Relaxed structures: Pd2InSb

Films of Pd2InSb with (100) faces were cut to different thicknesses. Each has the bulk's composition, and bare surfaces. Indices refer to the conventional cell of the ordered crystal (Pmma). The in-plane lattice was held at the bulk's, and all atoms relaxed.

The (100) surface of Pd2InSb (Pmma), 5.3 Å film, relaxed in PBE:
8
Lattice="5.2666 0 0 0 5.6585 0 0 0 15.6285" pbc="T T F"
Sb 2.633 1.793 6.294
In 0 3.732 6.315
Pd 0 0.884 6.721
Pd 2.633 4.632 6.813
Pd 2.633 1.026 8.815
Pd 0 4.774 8.907
In 0 1.927 9.314
Sb 2.633 3.865 9.334

The (100) surface of Pd2InSb (Pmma), 7.9 Å film, relaxed in PBE:
12
Lattice="5.2666 0 0 0 5.6585 0 0 0 18.2569" pbc="T T F"
Sb 2.633 1.78 6.435
In 0 3.795 6.389
Pd 0 0.902 6.631
Pd 2.633 4.77 6.669
Pd 2.633 0.974 9.128
In 0 1.923 9.128
Sb 2.633 3.814 9.128
Pd 0 4.75 9.128
Pd 0 0.902 11.626
Pd 2.633 4.77 11.588
Sb 2.633 1.78 11.822
In 0 3.795 11.868

The (100) surface of Pd2InSb (Pmma), 10.5 Å film, relaxed in PBE:
16
Lattice="5.2666 0 0 0 5.6585 0 0 0 20.8854" pbc="T T F"
Sb 2.633 1.727 6.441
In 0 3.73 6.378
Pd 0 0.835 6.613
Pd 2.633 4.722 6.649
Pd 2.633 0.887 9.125
In 0 1.866 9.127
Sb 2.633 3.814 9.128
Pd 0 4.72 9.136
Pd 0 0.939 11.749
Sb 2.633 1.845 11.758
In 0 3.792 11.758
Pd 2.633 4.771 11.761
Pd 2.633 0.937 14.237
Pd 0 4.823 14.272
Sb 2.633 3.932 14.445
In 0 1.929 14.507
